Relaxed structures: Rh

One point defect at a time was put into pure Rh: N interstitial; H interstitial. The perfect cell has 27 atoms. Its lattice was held, and the atoms relaxed.

A neutral H interstitial in Rh (Fm-3m), 27-atom cell, relaxed in PBEsol (Quantum ESPRESSO):
{"group": "Fm-3m", "cell": {"a": 11.349}, "sites": [["H", "4b", 0, 0, 0.5], ["Rh", "4a", 0, 0, 0], ["Rh", "24e", 0, 0, 0.33], ["Rh", "32f", 0.1671, 0.1671, 0.3329], ["Rh", "48h", 0, 0.1668, 0.1668]]}
